Crystal record: MgCdZn2S4 (I-4m2)

MgCdZn2S4 was built from MgCdZn2O4 (I-4m2; itself made from ZnO by substitution) by replacing O by S.

Method
VASP relaxed the cell in r2SCAN, with PBE PAW potentials (Mg, S, Zn, Cd), a 520 eV cutoff, Gaussian smearing of 0.1 eV. That geometry also served for the hybrid HSE06 (VASP) and PBEsol+U (VASP; U = 7.5 eV on Zn d). A copy was also relaxed with PBEsol (ABINIT).

Computing times, on virtual CPUs of a shared Intel Xeon server
Method | k-points | One run
r2SCAN (VASP) | 10×10×10 | not given
PBEsol (ABINIT) | 10×10×10 | 13 min on 16 CPUs
PBEsol+U (VASP) | 10×10×10 | not given
TASK (VASP) | 10×10×10 | not given
HSE06 (VASP) | 5×5×5 | not given
One run is the wall time to compute the 8-atom cell from scratch, at fixed geometry with those k-points, plus any analysis of its bands, orbitals and charges, which differs between methods.

A machine-learned potential finds that this structure, once disturbed, distorts and gains at least 97 meV per atom. The formation energy's elemental references include the S8 molecule. The density of states is a broadened average over interpolated bands, and can be 20% or more from the value at the Fermi level itself.

Structure
Tetragonal, I-4m2 (No. 119), with a = 5.245 Å, c = 10.310 Å
S 4e (0, 0, 0.2565), 4f (1/2, 0, 0.0138)
Mg 2a (0, 0, 0)
Zn 2b (0, 0, 1/2), 2d (1/2, 0, 1/4)
Cd 2c (0, 1/2, 1/4)

Properties
Property | Method and value
Band gap (eV) | r2SCAN gives 0.46, HSE06 gives 1.01, PBEsol gives 0.00, PBEsol+U gives 0.00
Formation energy (eV/atom) | r2SCAN gives −0.906, PBEsol gives −0.772
Volume per atom (Å³) | r2SCAN gives 17.73, PBEsol gives 17.29
Density of states at E_F (states/eV per atom) | PBEsol gives 0.07, PBEsol+U gives 0.03

In r2SCAN the gap is indirect; the valence edge is mainly S p and Cd d; the conduction edge is mainly Cd s and Zn s.

Stability
At 0 K, the machine-learned potential MACE-MPA-0 finds it unstable, with imaginary vibration at the zone centre (down to 83i cm⁻¹).